Relaxed structures: BaCaCdAsBi

Films of BaCaCdAsBi with (100) faces were cut to different thicknesses. Each has the bulk's composition, and bare surfaces. Indices refer to the conventional cell of the ordered crystal (Cmc21). The in-plane lattice was held at the bulk's, and all atoms relaxed.

The (100) surface of BaCaCdAsBi (Cmc21), 4.6 Å film, relaxed in r2SCAN (VASP):
20
Lattice="7.329 0 0 0 18.8105 0 0 0 15.2827" pbc="T T F"
Ca 1.283 8.006 4.356
Ca 4.948 10.805 4.356
As 3.752 8.448 5.426
As 0.087 10.363 5.426
Bi 0.013 5.494 5.784
Bi 3.677 13.317 5.784
Cd 6.195 8.11 6.239
Cd 2.53 10.7 6.239
Ba 3.734 5.346 6.294
Ba 0.07 13.465 6.294
Cd 2.53 1.295 9.044
Ba 0.07 4.06 8.989
Ba 3.734 14.751 8.989
Cd 6.195 17.516 9.044
Bi 3.677 3.911 9.499
Bi 0.013 14.899 9.499
As 0.087 0.957 9.856
As 3.752 17.853 9.856
Ca 4.948 1.399 10.926
Ca 1.283 17.411 10.926

The (100) surface of BaCaCdAsBi (Cmc21), 4.6 Å film, relaxed in PBEsol (Quantum ESPRESSO):
20
Lattice="7.2183 0 0 0 18.5683 0 0 0 15.2827" pbc="T T F"
Ca 1.263 7.921 4.409
Ca 4.872 10.648 4.409
As 3.682 8.339 5.533
As 0.073 10.23 5.533
Bi 0.019 5.392 5.779
Bi 3.628 13.176 5.779
Ba 3.678 5.257 6.308
Cd 6.109 7.978 6.303
Cd 2.5 10.59 6.303
Ba 0.069 13.311 6.308
Cd 2.5 1.306 8.98
Ba 0.069 4.027 8.974
Ba 3.678 14.541 8.974
Cd 6.109 17.262 8.98
Bi 3.628 3.892 9.504
Bi 0.019 14.677 9.504
As 0.073 0.946 9.749
As 3.682 17.623 9.749
Ca 4.872 1.364 10.874
Ca 1.263 17.205 10.874

The (100) surface of BaCaCdAsBi (Cmc21), 6.8 Å film, relaxed in r2SCAN (VASP):
30
Lattice="7.329 0 0 0 18.8105 0 0 0 17.5655" pbc="T T F"
Bi 7.222 6.835 5.959
Bi 3.558 11.975 5.959
Cd 2.412 1.249 6.542
Ba 3.564 5.746 6.466
Ba 7.229 13.065 6.466
Cd 6.076 17.562 6.542
As 7.13 1.134 6.595
As 3.465 17.677 6.595
Ca 1.731 9.392 6.927
Ca 5.396 9.419 6.927
Ca 4.965 0.549 8.783
Bi 3.465 3.279 8.783
Ba 7.275 3.445 8.783
Cd 7.179 7.122 8.783
As 3.58 8.065 8.783
As 7.244 10.745 8.783
Cd 3.514 11.688 8.783
Ba 3.61 15.365 8.783
Bi 7.13 15.531 8.783
Ca 1.3 18.262 8.783
Ca 1.731 9.392 10.638
Ca 5.396 9.419 10.638
As 7.13 1.134 10.971
Cd 2.412 1.249 11.023
Cd 6.076 17.562 11.023
As 3.465 17.677 10.971
Ba 3.564 5.746 11.1
Ba 7.229 13.065 11.1
Bi 7.222 6.835 11.607
Bi 3.558 11.975 11.607

The (100) surface of BaCaCdAsBi (Cmc21), 6.8 Å film, relaxed in PBEsol (Quantum ESPRESSO):
30
Lattice="7.2183 0 0 0 18.5683 0 0 0 17.5655" pbc="T T F"
Bi 6.982 6.722 5.996
Bi 3.373 11.847 5.996
Ba 3.523 5.659 6.453
Ba 7.133 12.91 6.453
As 7.137 1.121 6.601
Cd 2.523 1.275 6.585
Cd 6.132 17.293 6.585
As 3.528 17.447 6.601
Ca 1.62 9.156 6.934
Ca 5.229 9.412 6.934
Ca 5.03 0.518 8.783
Bi 3.553 3.239 8.783
Ba 0.061 3.429 8.783
Cd 6.517 7.016 8.783
As 3.565 7.927 8.783
As 7.174 10.642 8.783
Cd 2.908 11.552 8.783
Ba 3.67 15.14 8.783
Bi 7.162 15.33 8.783
Ca 1.421 18.051 8.783
Ca 1.62 9.156 10.632
Ca 5.229 9.412 10.632
As 7.137 1.121 10.964
Cd 2.523 1.275 10.98
Cd 6.132 17.293 10.98
As 3.528 17.447 10.964
Ba 3.523 5.659 11.113
Ba 7.133 12.91 11.113
Bi 6.982 6.722 11.57
Bi 3.373 11.847 11.57

The (100) surface of BaCaCdAsBi (Cmc21), 9.1 Å film, relaxed in r2SCAN (VASP):
40
Lattice="7.329 0 0 0 18.8105 0 0 0 19.8482" pbc="T T F"
Bi 7.061 6.786 6.074
Bi 3.397 12.025 6.074
Ba 3.566 5.888 6.437
Ba 7.231 12.923 6.437
Cd 2.562 1.306 6.654
Cd 6.226 17.504 6.654
As 7.28 1.067 6.792
As 3.615 17.743 6.792
Ca 1.628 9.206 6.964
Ca 5.292 9.605 6.964
Ba 0.069 3.688 8.459
Ba 3.733 15.123 8.459
Bi 3.672 3.333 8.578
Bi 0.008 15.477 8.578
Cd 6.304 7.276 8.845
As 3.638 8.184 8.823
As 7.303 10.627 8.823
Cd 2.64 11.534 8.845
Ca 5.167 0.525 8.926
Ca 1.503 18.285 8.926
Ca 1.503 8.88 10.923
Ca 5.167 9.931 10.923
As 7.303 1.221 11.026
Cd 2.64 2.129 11.003
Cd 6.304 16.681 11.003
As 3.638 17.589 11.026
Bi 0.008 6.072 11.27
Bi 3.672 12.739 11.27
Ba 3.733 5.717 11.389
Ba 0.069 13.093 11.389
Ca 5.292 0.199 12.884
Ca 1.628 18.611 12.884
As 3.615 8.338 13.057
As 7.28 10.472 13.057
Cd 6.226 8.099 13.194
Cd 2.562 10.712 13.194
Ba 7.231 3.518 13.412
Ba 3.566 15.293 13.412
Bi 3.397 2.62 13.774
Bi 7.061 16.191 13.774

The (100) surface of BaCaCdAsBi (Cmc21), 9.1 Å film, relaxed in PBEsol (Quantum ESPRESSO):
40
Lattice="7.2183 0 0 0 18.5683 0 0 0 19.8482" pbc="T T F"
Bi 6.944 6.67 6.102
Bi 3.335 11.898 6.102
Ba 3.501 5.823 6.507
Ba 7.11 12.745 6.507
Cd 2.53 1.326 6.707
Cd 6.139 17.242 6.707
As 7.15 1.06 6.809
As 3.541 17.508 6.809
Ca 1.586 9.093 6.925
Ca 5.195 9.475 6.925
Ba 0.074 3.658 8.477
Ba 3.683 14.91 8.477
Bi 3.63 3.302 8.623
Bi 0.021 15.267 8.623
As 3.565 8.132 8.829
As 7.174 10.437 8.829
Ca 5.09 0.513 8.924
Cd 6.26 7.3 8.852
Cd 2.651 11.268 8.852
Ca 1.48 18.055 8.924
Ca 1.48 8.771 10.924
Ca 5.09 9.797 10.924
As 7.174 1.153 11.019
Cd 2.651 1.984 10.996
Cd 6.26 16.585 10.996
As 3.565 17.416 11.019
Bi 0.021 5.983 11.226
Bi 3.63 12.586 11.226
Ba 3.683 5.626 11.371
Ba 0.074 12.942 11.371
Ca 5.195 0.191 12.923
Ca 1.586 18.377 12.923
As 3.541 8.224 13.039
As 7.15 10.344 13.039
Cd 6.139 7.958 13.141
Cd 2.53 10.61 13.141
Ba 7.11 3.461 13.341
Ba 3.501 15.108 13.341
Bi 3.335 2.614 13.746
Bi 6.944 15.954 13.746
